Crystal record: B2GaAl2P5 (R3m)

This crystal was derived from In2GaAl2P5 (R3m; itself made from AlP by substitution) by replacing In by B.

PBEsol: plane-wave DFT, gave the structure
HSE06: hybrid DFT, at the PBEsol geometry
PET-MAD-S 1.6: machine-learned potential, relaxed for itself

Computing times, on virtual CPUs of a shared Intel Xeon (Granite Rapids) server
Method | k-points | One run
PBEsol | 7×7×7 | 1.6 min on 1 CPU
r2SCAN+rVV10 | 7×7×7 | 64 s on 1 CPU
HSE06 | 4×4×4 | 4.5 min on 1 CPU
PET-MAD-S 1.6 | n/a | under 1 s on 1 CPU
One run is the wall time to compute the 10-atom cell from scratch, at fixed geometry with those k-points, plus any analysis of its bands, orbitals and charges, which differs between methods.

The formation energy's elemental references include orthorhombic P.

Property | Method and value
Band gap (eV) | PBEsol gives 0.59, HSE06 gives 1.37
Formation energy (eV/atom) | PBEsol gives −0.226, PET-MAD-S 1.6 gives −0.328
Volume per atom (Å³) | PBEsol gives 16.70, PET-MAD-S 1.6 gives 16.83
Bulk modulus (GPa) | PET-MAD-S 1.6 gives 100
Harmonic-mean electron mass (m_e) | PBEsol gives 0.369
Harmonic-mean hole mass (m_e) | PBEsol gives 0.32

In PBEsol the gap is indirect; the valence edge is mainly P p.

At 0 K, PET-MAD-S 1.6 finds no imaginary vibration at the zone centre.

Trigonal, R3m (No. 160, hexagonal axes), with a = 3.583 Å, c = 45.054 Å
Al 3a (0, 0, 0.9962), 3a (0, 0, 0.4028)
P 3a (0, 0, 0.3509), 3a (0, 0, 0.7575), 3a (0, 0, 0.1478), 3a (0, 0, 0.5536), 3a (0, 0, 0.9436)
Ga 3a (0, 0, 0.1996)
B 3a (0, 0, 0.8012), 3a (0, 0, 0.5969)

Al has 4 P at 2.28 to 2.37 Å; Ga has 4 P at 2.27 to 2.34 Å; B has 4 P at 1.95 to 2.15 Å.